Relaxed structures from a DFT study of Sc on Ti's site in TiO2 (I41/amd)

They can include metastable forms and reference structures, such as a clean host or a free molecule. Learned potentials proposed many of the starting structures, and made any amorphous part.

A periodic cell (O48ScTi23, charge -1), relaxed in r2SCAN:
72
Lattice="0 0 9.58 -7.5551 7.5551 0 -9.4438 -1.8888 4.79" pbc="T T T"
Ti -3.793 2.836 1.222
Ti -7.552 6.599 1.173
O -5.68 2.836 1.619
O -9.444 6.603 1.594
O -3.818 2.833 3.229
O -7.564 2.85 3.181
O -11.333 6.627 3.183
O -7.548 6.639 3.173
Ti -5.664 -0.941 3.595
Ti -9.448 2.823 3.58
Ti -5.677 2.826 3.609
Ti -9.439 6.616 3.58
O -9.438 0.942 3.875
O -5.691 0.938 4.012
O -1.907 0.956 4.002
O -13.217 4.719 4.002
O -5.685 4.724 4.003
O -9.436 4.761 3.956
O -9.447 -1.022 5.51
O -9.464 2.912 5.512
O -5.658 -0.945 5.584
O -13.238 2.838 5.583
O -5.661 2.834 5.591
O -9.45 6.626 5.565
Sc -9.445 0.945 5.986
Ti -5.654 0.941 6.016
Ti -1.883 0.952 5.989
Ti -13.221 4.722 5.988
Ti -9.447 4.736 5.96
Ti -5.666 4.724 5.986
O -3.765 0.949 6.41
O -15.108 4.715 6.392
O -11.337 4.744 6.393
O -7.557 4.734 6.382
O -7.48 0.948 6.465
O -11.412 0.955 6.463
O -5.621 0.934 8.017
O -1.873 0.919 7.97
O -13.218 4.715 7.973
O -9.445 4.686 7.961
O -5.661 4.693 7.97
O -9.441 0.941 8.103
Ti -11.334 0.942 8.393
Ti -7.567 0.941 8.395
Ti -3.771 0.947 8.397
Ti -15.112 4.72 8.381
Ti -11.326 4.722 8.381
Ti -7.559 4.71 8.368
O -7.544 6.567 8.745
O -7.523 -0.955 8.797
O -11.353 2.84 8.797
O -7.528 2.819 8.794
O -3.743 2.836 8.805
O -11.304 6.605 8.794
O -7.541 0.939 10.403
O -3.787 0.946 10.383
O -11.353 0.952 10.403
O -15.103 4.718 10.37
O -11.348 4.729 10.369
O -7.556 4.71 10.355
Ti -7.552 -0.945 10.778
Ti -11.337 2.835 10.775
Ti -7.562 2.829 10.778
Ti -11.333 6.61 10.778
O -9.437 -0.958 11.151
O -5.661 -0.947 11.187
O -13.228 2.846 11.185
O -9.452 2.853 11.153
O -7.543 -0.974 12.759
O -11.339 2.854 12.76
Ti -9.442 -0.946 13.159
Ti -13.223 2.828 13.174

A periodic cell (O48ScTi23, charge +1), relaxed in r2SCAN:
72
Lattice="0 0 9.58 -7.5551 7.5551 0 -9.4438 -1.8888 4.79" pbc="T T T"
Ti -3.851 2.824 1.207
Ti -7.449 6.557 1.244
O -5.716 2.861 1.621
O -9.378 6.816 1.573
O -11.299 6.636 3.136
O -7.595 2.82 3.162
O -3.858 2.846 3.243
O -7.513 6.648 3.206
Ti -5.619 -0.994 3.558
Ti -5.725 2.799 3.622
Ti -9.455 2.914 3.558
Ti -9.408 6.673 3.563
O -9.564 0.963 3.907
O -9.46 4.8 3.94
O -5.706 0.902 3.977
O -1.882 0.984 4.019
O -13.241 4.695 3.984
O -5.698 4.688 4.047
O -5.521 -1.017 5.538
O -9.296 2.969 5.506
O -13.16 2.8 5.564
O -5.867 2.766 5.61
O -9.467 6.66 5.561
O -8.699 -0.774 5.695
Ti -5.617 0.835 5.938
Ti -1.89 0.974 6.008
Sc -9.592 1.095 5.988
Ti -5.703 4.65 6.013
Ti -13.171 4.668 5.986
Ti -9.437 4.797 5.976
O -7.723 0.194 6.3
O -3.823 0.957 6.347
O -15.038 4.574 6.436
O -11.299 4.66 6.409
O -7.565 4.841 6.446
O -11.471 0.804 6.47
O -5.831 0.972 7.833
O -1.94 0.955 7.967
O -13.196 4.739 7.987
O -9.434 4.793 7.995
O -5.694 4.755 8.01
O -9.466 1.064 8.071
Ti -3.835 0.959 8.35
Ti -11.411 0.96 8.418
Ti -15.06 4.674 8.416
Ti -11.315 4.738 8.402
Ti -7.57 4.778 8.414
Ti -7.668 0.897 8.495
O -7.558 -0.984 8.826
O -3.848 2.822 8.77
O -11.384 2.855 8.803
O -7.569 2.883 8.795
O -11.369 6.637 8.755
O -7.579 6.773 8.93
O -3.896 0.953 10.32
O -7.571 0.935 10.372
O -11.362 0.962 10.408
O -15.08 4.686 10.405
O -11.284 4.76 10.379
O -7.575 4.764 10.42
Ti -7.471 -1.032 10.777
Ti -7.583 2.828 10.756
Ti -11.353 2.854 10.779
Ti -11.262 6.647 10.752
O -9.463 2.86 11.146
O -5.633 -0.97 11.15
O -9.437 -0.929 11.182
O -13.261 2.781 11.176
O -7.517 -0.944 12.731
O -11.354 2.881 12.751
Ti -9.395 -0.832 13.057
Ti -13.237 2.815 13.153

A periodic cell (O48ScTi23, charge +3), relaxed in r2SCAN:
72
Lattice="0 0 9.58 -7.5551 7.5551 0 -9.4438 -1.8888 4.79" pbc="T T T"
Ti -3.831 2.793 1.203
Ti -7.5 6.503 1.232
O -5.691 2.917 1.638
O -9.386 6.828 1.57
O -7.58 2.805 3.202
O -3.805 2.837 3.235
O -11.301 6.644 3.156
O -7.527 6.666 3.195
Ti -5.662 -0.938 3.459
Ti -9.477 2.907 3.574
Ti -5.714 2.863 3.578
Ti -9.418 6.664 3.583
O -9.499 0.923 3.904
O -9.433 4.787 3.934
O -5.621 0.906 4.014
O -1.835 1.004 4
O -5.678 4.7 4.058
O -13.164 4.81 4.101
O -9.408 2.954 5.528
O -9.427 6.666 5.547
O -8.749 -0.95 5.608
O -13.125 2.802 5.592
O -5.843 2.817 5.625
O -6.265 -0.883 5.692
Ti -1.835 0.987 5.936
Ti -5.493 1.057 5.941
Sc -9.567 1.048 5.956
Ti -13.225 4.57 6.03
Ti -5.699 4.731 6.043
Ti -9.463 4.798 5.971
O -7.564 -0.4 6.229
O -3.766 0.909 6.327
O -11.423 0.829 6.44
O -15.088 4.481 6.448
O -7.572 4.807 6.437
O -11.362 4.893 6.377
O -5.829 0.965 7.791
O -9.302 0.983 7.967
O -1.932 0.975 7.961
O -13.217 4.705 8.002
O -9.463 4.739 7.957
O -5.684 4.826 8.023
Ti -11.39 0.988 8.389
Ti -3.775 0.959 8.384
Ti -15.095 4.692 8.41
Ti -11.335 4.765 8.382
Ti -7.596 4.784 8.388
Ti -7.582 0.969 8.607
O -7.49 -0.965 8.85
O -11.318 2.86 8.778
O -7.514 2.884 8.835
O -3.856 2.856 8.774
O -11.36 6.652 8.769
O -7.634 6.709 8.88
O -3.894 0.956 10.326
O -11.362 0.976 10.382
O -15.121 4.696 10.406
O -7.649 4.737 10.413
O -11.287 4.763 10.368
O -7.551 0.958 10.454
Ti -7.502 -1.022 10.756
Ti -11.34 2.858 10.769
Ti -7.591 2.865 10.811
Ti -11.236 6.621 10.767
O -9.43 -0.921 11.15
O -5.637 -0.962 11.162
O -13.244 2.826 11.198
O -9.463 2.852 11.172
O -7.537 -0.972 12.719
O -11.354 2.882 12.761
Ti -9.421 -0.876 13.03
Ti -13.227 2.851 13.154

A periodic cell (O48ScTi23, charge +2, atomic moments summing to 0.9 μB), relaxed in r2SCAN:
72
Lattice="0 0 9.58 -7.5551 7.5551 0 -9.4438 -1.8888 4.79" pbc="T T T"
Ti -3.852 2.843 1.202
Ti -7.505 6.476 1.251
O -5.701 2.882 1.633
O -9.396 6.797 1.572
O -7.586 2.843 3.18
O -3.824 2.851 3.248
O -7.523 6.633 3.203
O -11.307 6.66 3.155
Ti -5.631 -0.959 3.582
Ti -5.717 2.835 3.606
Ti -9.463 2.92 3.55
Ti -9.42 6.669 3.564
O -9.484 0.94 3.906
O -9.46 4.801 3.931
O -5.68 0.939 3.973
O -1.837 1.001 4.001
O -13.188 4.721 4.001
O -5.679 4.709 4.045
O -9.327 2.986 5.504
O -9.464 6.674 5.55
O -5.65 -0.946 5.568
O -13.166 2.82 5.573
O -5.871 2.79 5.61
O -8.951 -0.915 5.726
Ti -5.481 0.935 5.928
Ti -1.842 0.992 5.947
Sc -9.603 1.128 5.96
Ti -13.194 4.696 5.988
Ti -5.69 4.679 6.021
Ti -9.442 4.815 5.974
O -7.909 -0.245 6.26
O -3.754 1.016 6.352
O -15.07 4.597 6.422
O -11.316 4.743 6.392
O -7.563 4.842 6.435
O -11.453 0.847 6.451
O -5.882 0.927 7.766
O -9.367 1.025 8.002
O -1.927 0.96 7.972
O -13.204 4.72 7.981
O -9.441 4.776 7.976
O -5.684 4.775 8.007
Ti -11.401 0.984 8.395
Ti -3.779 0.961 8.384
Ti -15.07 4.688 8.404
Ti -11.322 4.749 8.383
Ti -7.569 4.767 8.387
Ti -7.621 0.932 8.596
O -3.872 2.831 8.779
O -11.331 2.86 8.785
O -7.529 2.873 8.822
O -11.375 6.646 8.759
O -7.529 -0.973 8.863
O -7.587 6.727 8.91
O -3.879 0.96 10.326
O -7.563 0.94 10.445
O -11.325 0.976 10.383
O -15.076 4.684 10.408
O -7.604 4.721 10.406
O -11.302 4.76 10.372
Ti -7.458 -1.049 10.798
Ti -7.584 2.838 10.799
Ti -11.353 2.864 10.775
Ti -11.282 6.637 10.763
O -5.633 -0.953 11.178
O -9.427 -0.941 11.165
O -13.245 2.782 11.18
O -9.462 2.874 11.157
O -7.533 -0.98 12.77
O -11.348 2.845 12.756
Ti -9.422 -0.868 13.027
Ti -13.232 2.836 13.165

A periodic cell (O48ScTi23, charge +2, atomic moments summing to 0.9 μB), relaxed in r2SCAN:
72
Lattice="0 0 9.58 -7.5551 7.5551 0 -9.4438 -1.8888 4.79" pbc="T T T"
Ti -4.125 2.862 0.856
Ti -7.564 6.604 1.193
O -9.455 6.604 1.613
O -5.743 2.839 1.707
O -3.19 2.761 2.782
O -11.322 6.647 3.181
O -7.556 6.593 3.193
O -7.682 2.833 3.263
Ti -5.646 -0.877 3.581
Ti -9.612 2.808 3.637
Ti -9.441 6.579 3.59
Ti -5.965 2.856 3.656
O -9.489 0.946 3.916
O -5.528 1.02 3.975
O -9.471 4.739 3.993
O -5.59 4.692 3.96
O -13.237 4.777 3.983
O -1.855 0.964 4.063
O -13.313 2.846 5.534
O -9.551 -0.997 5.56
O -5.655 -0.907 5.56
O -9.673 2.868 5.564
O -5.706 2.851 5.588
O -9.471 6.588 5.597
Sc -9.335 0.937 6.017
Ti -5.603 0.967 5.99
Ti -9.489 4.699 5.987
Ti -5.723 4.744 5.97
Ti -13.249 4.777 5.985
Ti -1.842 0.835 6.052
O -3.732 0.968 6.395
O -7.606 4.684 6.371
O -15.123 4.78 6.39
O -11.38 4.758 6.412
O -7.435 0.982 6.456
O -11.722 1.025 6.576
O -5.719 4.762 7.939
O -5.591 0.892 7.999
O -1.862 0.901 8.001
O -13.238 4.71 7.967
O -9.48 4.651 7.985
O -9.351 0.956 8.097
Ti -3.715 0.873 8.348
Ti -7.413 0.936 8.425
Ti -15.123 4.737 8.377
Ti -11.373 4.715 8.377
Ti -7.609 4.744 8.371
O -3.906 2.855 8.633
O -7.509 -0.943 8.807
Ti -10.999 0.931 8.787
O -7.492 2.832 8.825
O -11.304 6.591 8.787
O -7.542 6.586 8.77
O -11.397 2.803 8.851
O -3.77 0.99 10.332
O -7.568 0.953 10.409
O -15.135 4.715 10.353
O -7.572 4.717 10.369
O -11.384 4.758 10.384
O -11.209 0.95 10.579
Ti -7.687 2.849 10.744
Ti -7.545 -0.943 10.788
Ti -11.408 2.939 10.816
Ti -11.323 6.64 10.789
O -9.413 -1.009 11.197
O -5.656 -0.907 11.183
O -13.27 2.861 11.161
O -9.499 2.913 11.194
O -7.53 -0.885 12.788
O -11.426 2.873 12.777
Ti -13.32 2.961 13.122
Ti -9.405 -0.939 13.195

A periodic cell (O48ScTi23, charge +2, atomic moments summing to 0.9 μB), relaxed in r2SCAN:
72
Lattice="0 0 9.58 -7.5551 7.5551 0 -9.4438 -1.8888 4.79" pbc="T T T"
Ti -3.813 2.842 1.244
Ti -7.532 6.346 1.233
O -9.373 6.812 1.539
O -5.705 2.804 1.656
O -11.305 6.667 3.149
O -7.634 2.662 3.225
O -7.536 6.652 3.171
O -3.849 2.833 3.259
Ti -9.455 3.175 3.506
Ti -9.425 6.805 3.527
Ti -5.621 -0.954 3.59
Ti -5.711 2.791 3.63
O -9.403 4.9 3.84
O -5.709 0.909 4.023
O -1.912 1.033 3.995
O -13.148 4.713 3.993
O -5.757 4.688 3.992
O -9.396 0.449 4.22
O -9.459 -0.509 5.185
O -9.445 3.045 5.4
O -9.498 6.667 5.522
O -5.656 -0.954 5.575
O -13.298 2.838 5.596
O -5.7 2.811 5.61
Ti -5.689 0.909 6.021
Ti -1.976 1.014 5.97
Ti -13.222 4.721 5.973
Ti -5.641 4.678 5.992
Ti -9.461 4.859 6.001
Sc -9.466 1.313 6.26
O -15.14 4.809 6.35
O -3.795 0.964 6.399
O -11.333 4.758 6.389
O -7.549 4.77 6.42
O -7.521 0.896 6.501
O -11.42 1.006 6.502
O -1.843 0.919 7.92
O -9.443 4.673 7.943
O -5.628 0.939 8.03
O -13.229 4.685 7.952
O -5.659 4.682 7.99
O -9.451 1.018 8.227
Ti -7.532 4.583 8.345
Ti -7.54 0.869 8.428
Ti -11.41 1.027 8.438
Ti -3.785 0.979 8.401
Ti -15.099 4.67 8.371
Ti -11.346 4.758 8.381
O -7.485 -0.991 8.779
O -7.502 2.787 8.835
O -3.718 2.84 8.816
O -11.39 2.881 8.82
O -11.289 6.624 8.777
O -7.556 6.49 8.857
O -15.042 4.668 10.342
O -7.562 0.863 10.428
O -11.361 0.979 10.432
O -3.804 0.969 10.37
O -11.278 4.761 10.384
O -7.572 4.619 10.466
Ti -7.431 -1.032 10.728
Ti -7.562 2.67 10.832
Ti -11.339 2.871 10.793
Ti -11.282 6.642 10.752
O -9.429 -1.109 11.002
O -9.453 2.861 11.142
O -5.617 -0.952 11.168
O -13.216 2.85 11.212
O -7.544 -1.068 12.71
Ti -9.419 -1.324 12.808
O -11.295 2.777 12.79
Ti -13.209 2.822 13.193

A periodic cell (O48ScTi23, charge +1), relaxed in r2SCAN:
72
Lattice="0 0 9.58 -7.5551 7.5551 0 -9.4438 -1.8888 4.79" pbc="T T T"
Ti -3.807 2.847 1.24
Ti -7.536 6.377 1.206
O -9.392 6.758 1.548
O -5.7 2.817 1.65
O -7.616 2.717 3.223
O -11.309 6.654 3.153
O -7.538 6.658 3.165
O -3.841 2.822 3.255
Ti -9.452 3.13 3.545
Ti -9.428 6.786 3.527
Ti -5.639 -0.958 3.581
Ti -5.691 2.795 3.625
O -9.416 4.87 3.864
O -5.716 0.91 4.014
O -1.916 1.019 3.984
O -13.138 4.711 4
O -5.74 4.697 3.994
O -9.371 0.511 4.173
O -9.491 -0.605 5.206
O -9.452 3.011 5.432
O -9.453 6.655 5.524
O -5.673 -0.951 5.577
O -13.302 2.84 5.586
O -5.672 2.822 5.601
Ti -5.678 0.915 6.015
Ti -1.943 1.002 5.982
Ti -13.221 4.724 5.975
Ti -5.646 4.691 5.987
Ti -9.463 4.838 6
Sc -9.463 1.194 6.166
O -3.792 0.968 6.386
O -7.552 4.745 6.419
O -15.129 4.775 6.359
O -11.333 4.766 6.39
O -7.495 0.964 6.505
O -11.432 1.056 6.505
O -1.878 0.839 7.905
O -9.446 4.697 7.949
O -5.619 0.932 8.03
O -13.224 4.687 7.957
O -5.663 4.684 7.989
O -9.448 0.979 8.183
Ti -7.542 0.883 8.41
Ti -11.378 1.02 8.426
Ti -3.772 0.972 8.392
Ti -7.539 4.601 8.35
Ti -15.109 4.681 8.364
Ti -11.345 4.754 8.389
O -7.499 -0.981 8.772
O -7.528 2.799 8.838
O -3.711 2.839 8.806
O -11.374 2.875 8.82
O -11.321 6.615 8.785
O -7.553 6.498 8.857
O -15.079 4.681 10.343
O -7.531 0.88 10.426
O -11.371 0.977 10.427
O -3.784 0.972 10.372
O -11.285 4.753 10.385
O -7.574 4.637 10.464
Ti -7.474 -1.02 10.744
Ti -7.567 2.683 10.835
Ti -11.335 2.865 10.798
Ti -11.304 6.641 10.757
O -9.427 -0.985 11.059
O -5.627 -0.938 11.159
O -9.456 2.834 11.16
O -13.225 2.863 11.206
O -7.512 -1.131 12.7
O -11.31 2.806 12.786
Ti -9.419 -1.226 12.924
Ti -13.213 2.822 13.189

A periodic cell (O96ScTi47, charge -1), relaxed in r2SCAN:
144
Lattice="0 -7.5551 9.58 0 7.5551 9.58 -11.3326 -7.5551 0" pbc="T T T"
O -3.781 -2.832 0.791
Ti -7.537 -4.725 1.224
O -5.643 -4.721 1.619
O -1.893 -0.959 1.606
O -7.513 -4.725 3.225
O -3.761 -4.724 3.19
O -3.779 -0.942 3.187
O -0.001 -0.936 3.183
Ti -9.448 -8.496 3.593
Ti -9.45 -4.718 3.603
Ti -5.653 -4.723 3.605
Ti -5.667 -0.945 3.596
Ti -1.886 -0.948 3.592
O -9.421 -6.616 4.007
O -5.648 -6.616 4.008
O -5.648 -2.83 4.008
O -1.887 -2.836 3.997
O -1.909 0.935 4.005
O -9.441 -8.496 5.583
O -9.415 -4.719 5.608
O -5.657 -4.723 5.594
O -1.887 -4.725 5.584
O -5.669 -0.945 5.587
O -1.895 -0.946 5.581
O -1.923 2.829 5.608
Ti -9.448 -10.382 5.984
Ti -9.437 -6.604 5.988
Ti -5.661 -6.613 5.992
Ti -9.438 -2.834 5.989
Ti -5.661 -2.833 5.992
Ti -1.886 -2.832 5.985
Ti -5.673 0.942 5.993
Ti -1.896 0.944 5.989
O -7.546 -6.618 6.397
O -3.778 -6.609 6.397
O -7.547 -2.825 6.397
O -3.777 -2.834 6.395
O 0 -2.814 6.366
O -3.787 0.936 6.397
O -0.001 0.954 6.379
O -0.001 4.711 6.378
O -9.438 -10.371 7.968
O -9.437 -6.603 7.972
O -5.665 -6.611 7.979
O -1.896 -6.63 7.969
O -9.437 -2.844 7.973
O -5.665 -2.836 7.979
O -1.896 -2.815 7.968
O -5.669 0.945 7.979
O -1.896 0.952 7.972
O -1.896 4.712 7.972
Ti -7.557 -10.396 8.386
Ti -7.554 -6.615 8.384
Ti -3.778 -6.604 8.386
Ti -7.554 -2.836 8.384
Ti -3.776 -2.834 8.386
Ti 0 -2.839 8.373
Ti -7.559 0.944 8.386
Ti -3.781 0.947 8.384
Ti 0.001 0.949 8.365
Ti -0.001 4.714 8.365
O -11.33 -12.278 8.662
O -11.329 -8.465 8.749
O -11.331 -0.981 8.749
O -7.551 -8.502 8.791
O -3.78 -8.498 8.792
O -11.331 -4.723 8.777
O -7.551 -4.725 8.79
O -3.769 -4.72 8.795
O -7.551 -0.948 8.792
O -3.78 -0.941 8.792
O -3.78 2.835 8.789
O -0.004 -6.693 10.31
O -0.007 -2.753 10.31
O -7.541 -10.388 10.371
O -7.556 -6.613 10.371
O -3.794 -6.612 10.372
O -7.556 -2.837 10.371
O -3.794 -2.828 10.372
O -7.543 0.938 10.373
O -3.781 0.948 10.37
O -0.002 0.96 10.356
O -0.002 4.705 10.356
Ti -7.556 -8.504 10.779
Ti -3.779 -8.497 10.78
Ti -7.564 -4.726 10.779
Ti -3.797 -4.72 10.803
Sc -0.001 -4.723 10.778
Ti -7.555 -0.948 10.779
Ti -3.779 -0.942 10.78
Ti -0.002 -0.93 10.754
Ti -3.771 2.836 10.779
Ti -0.001 2.832 10.768
Ti 0.001 6.594 10.754
O -9.362 -12.275 11.246
O -9.441 -8.488 11.186
O -5.667 -8.499 11.19
O -9.449 -4.722 11.185
O -5.692 -4.722 11.2
O -1.974 -4.721 11.247
O -9.441 -0.958 11.186
O -5.667 -0.944 11.19
O -1.894 -0.928 11.187
O -1.885 2.834 11.185
O -7.555 -8.503 12.766
O -7.574 -4.723 12.77
O -3.821 -4.724 12.807
O -0.001 -0.956 12.763
O -7.555 -0.944 12.767
O -3.78 -0.948 12.767
O -0.001 2.832 12.764
O 0 -4.723 12.896
Ti -9.449 -8.497 13.173
Ti -9.452 -4.72 13.177
Ti -5.684 -4.721 13.186
Ti -1.892 -4.728 13.182
Ti -5.667 -0.945 13.176
Ti -1.886 -0.949 13.173
Ti -1.884 2.83 13.177
O -9.421 -10.38 13.586
O -9.446 -6.609 13.577
O -5.685 -6.615 13.588
O -9.446 -2.831 13.577
O -5.684 -2.829 13.588
O -1.91 -2.83 13.587
O -1.886 0.941 13.578
O -9.442 -8.499 15.161
O -9.45 -4.72 15.164
O -5.679 -4.722 15.174
O -5.668 -0.945 15.168
O -1.896 -0.949 15.163
Ti -9.448 -6.613 15.566
Ti -5.673 -2.832 15.573
Ti -1.897 -2.841 15.568
Ti -1.887 0.937 15.564
O -0.002 0.924 15.946
O -7.558 -6.609 15.975
O -7.557 -2.835 15.975
O -3.788 -2.825 15.978
O -9.438 -6.632 17.548
O -5.668 -2.835 17.559
Ti -3.78 -2.83 17.964
Ti -0.004 0.946 17.953
O -7.563 -4.725 18.374

A periodic cell (O96ScTi47, charge +1), relaxed in r2SCAN:
144
Lattice="0 -7.5551 9.58 0 7.5551 9.58 -11.3326 -7.5551 0" pbc="T T T"
O -3.717 -2.824 0.803
O -10.569 -6.457 0.898
Ti -7.47 -4.833 1.137
O -9.594 -5.486 1.496
O -5.684 -4.714 1.561
O -1.826 -0.781 1.598
O -7.691 -4.732 3.044
O -11.293 -8.486 3.217
O -3.824 -4.727 3.176
O -3.757 -0.959 3.169
Ti -9.384 -8.546 3.626
Ti -5.725 -4.733 3.576
Ti -5.66 -0.968 3.569
Ti -1.866 -0.929 3.586
Ti -9.541 -4.802 3.719
O -5.71 -6.611 3.983
O -5.709 -2.861 3.976
O -1.893 -2.826 3.976
O -1.892 0.952 4.023
O -9.434 -6.664 4.066
O -5.716 -4.735 5.549
O -9.416 -8.54 5.623
O -9.467 -4.746 5.608
O -1.89 -4.719 5.571
O -5.638 -0.977 5.559
O -1.888 -0.945 5.577
O -1.903 2.84 5.62
Ti -9.438 -10.429 5.998
Ti -9.436 -6.678 6.038
Ti -5.68 -6.62 5.986
Ti -9.447 -2.817 5.985
Ti -5.668 -2.85 5.98
Ti -1.898 -2.829 5.973
Ti -5.627 0.917 5.953
Ti -1.885 0.94 5.996
O -11.33 -6.612 6.403
O -7.557 -6.635 6.41
O -3.788 -6.586 6.381
O -7.568 -2.857 6.391
O -3.787 -2.87 6.381
O -0.002 -2.828 6.36
O -3.764 0.921 6.391
O -0.005 4.758 6.416
O -5.649 0.927 7.948
O -9.454 -10.406 7.965
O -9.441 -6.615 8.006
O -5.664 -6.612 7.968
O -1.885 -6.629 7.962
O -5.668 -2.854 7.962
O -9.459 -2.789 7.985
O -1.9 -2.792 7.956
O -1.894 0.987 7.984
O -1.882 4.783 7.993
Ti -0.007 -2.765 8.337
Ti -7.514 0.878 8.34
Ti -7.569 -10.427 8.392
Ti -7.538 -6.64 8.402
Ti -3.767 -6.608 8.379
Ti -7.557 -2.87 8.372
Ti -3.779 -2.84 8.377
Ti -3.772 0.943 8.39
Ti -0.006 1 8.371
Ti -0.008 4.799 8.39
O -0.09 -4.713 8.682
O -0.03 -0.882 8.738
O -7.544 -8.54 8.799
O -3.78 -8.496 8.788
O -7.575 -4.752 8.785
O -3.762 -4.725 8.793
O -7.555 -0.989 8.772
O -3.78 -0.947 8.791
O -3.782 2.838 8.795
O -0.006 2.909 8.795
O -0.006 6.759 8.927
O -11.217 -10.271 10.293
O -7.402 0.861 10.321
O -7.713 -10.466 10.378
O -7.527 -6.643 10.377
O -3.856 -6.616 10.36
O -7.511 -2.874 10.355
O -3.747 -2.846 10.366
O -3.786 0.943 10.375
O -0.001 0.986 10.356
O -0.008 4.759 10.41
Ti -7.553 -8.554 10.774
Ti -11.322 -8.453 10.761
Ti -3.745 -8.484 10.778
Ti -7.56 -4.759 10.775
Ti -11.329 -4.723 10.784
Ti -3.825 -4.73 10.786
Sc -0.126 -4.6 10.774
Ti -11.236 -1.009 10.838
Ti -7.5 -1.008 10.778
Ti -3.756 -0.956 10.774
Ti -3.746 2.836 10.77
O -5.661 -8.576 11.167
O -9.437 -8.445 11.182
O -9.452 -4.716 11.176
O -5.689 -4.73 11.203
O -9.371 -1.089 11.231
O -5.633 -1.022 11.199
O -1.873 -0.95 11.18
O -1.894 2.829 11.186
O -2.003 -4.858 11.26
O -11.326 -8.515 12.754
O -7.548 -8.529 12.758
O -7.576 -4.739 12.766
O -3.824 -4.69 12.815
O -7.519 -0.94 12.778
O -3.76 -0.927 12.77
O -0.013 2.838 12.764
O -0.007 -4.649 12.867
Ti -9.438 -8.536 13.153
Ti -9.457 -4.742 13.166
Ti -5.696 -4.725 13.194
Ti -1.948 -4.722 13.217
Ti -5.635 -0.96 13.188
Ti -1.873 -0.943 13.176
Ti -1.913 2.833 13.178
O -9.431 -10.412 13.579
O -9.438 -6.629 13.551
O -5.664 -6.633 13.561
O -9.43 -2.857 13.592
O -5.691 -2.838 13.603
O -1.915 -2.824 13.595
O -1.888 0.949 13.574
O -9.448 -8.514 15.145
O -9.429 -4.748 15.153
O -5.663 -4.739 15.17
O -5.647 -0.948 15.171
O -1.888 -0.933 15.163
Ti -9.381 -6.63 15.517
Ti -5.67 -2.847 15.583
Ti -1.898 -2.824 15.578
Ti -1.921 0.945 15.567
O -7.518 -6.666 15.924
O -11.314 -6.598 15.943
O -7.549 -2.864 15.985
O -3.781 -2.832 15.993
O -9.398 -6.623 17.487
O -5.674 -2.851 17.583
Ti -11.268 -6.509 17.823
Ti -3.784 -2.821 17.974
O -7.565 -4.777 18.337
